Mg3Cd3Zn6Se4S8 (Cm)

This crystal was derived from CdZnO2 (P3m1) by replacing O by S, then making a 1 + 1 superlattice of Cd and Mg (0001) planes (on the ordered crystal's own axes), then replacing 33.3% of the S by Se in an ordered pattern.

Method
The geometry is from PBEsol (VASP, 450 eV cutoff) under symmetry constraints. Single-point runs followed with the hybrid PBE0@PBE (GPAW). Values from the machine-learned potential PET-MAD-S 1.6 follow a separate relaxation.

Computing times, on virtual CPUs of a shared server
Method | k-points | One run
PBEsol (VASP) | 4×4×2 | not given
GLLB-SC (GPAW) | 4×4×2 | 2.2 min on 8 CPUs
PBE0@PBE (GPAW) | 2×2×1 | 3.9 min on 6 CPUs
PET-MAD-S 1.6 | n/a | under 1 s on 1 CPU
One run is the wall time to compute the 24-atom cell from scratch, at fixed geometry with those k-points, plus any analysis of its bands, orbitals and charges, which differs between methods.

The formation energy's elemental references include the S8 molecule.

Properties
Property | PBEsol | PBE0@PBE | PET-MAD-S 1.6
Band gap (eV) | 1.38 | 3.23 | n/a
Formation energy (eV/atom) | −0.841 | n/a | −1.061
Volume per atom (Å³) | 22.45 | n/a | 22.83
Bulk modulus (GPa) | n/a | n/a | 61

In PBEsol the gap is direct in this ordered cell; the valence edge is mainly S p and Se p; the conduction edge is mainly Zn s and S s.

Stability
At 0 K, PET-MAD-S 1.6 finds no imaginary vibration at the zone centre.

Structure
Monoclinic, Cm (No. 8), with a = 6.889 Å, b = 11.939 Å, c = 13.103 Å, β = 90.0°
Se 2a (0.003, 0, 0.5596), 2a (0.002, 0, 0.0508), 2a (0.662, 0, 0.8131), 2a (0.662, 0, 0.3225)
S 4b (0.499, 0.1683, 0.5578), 4b (0.498, 0.1681, 0.0494), 4b (0.169, 0.1692, 0.8148), 4b (0.169, 0.1692, 0.3230)
Zn 4b (0.172, 0.1728, 0.9922), 2a (0.654, 0, 0.9988), 4b (0.172, 0.1725, 0.5000), 2a (0.655, 0, 0.5084)
Mg 2a (0.012, 0, 0.7560), 4b (0.494, 0.1729, 0.7451)
Cd 2a (0.011, 0, 0.2511), 4b (0.495, 0.1719, 0.2416)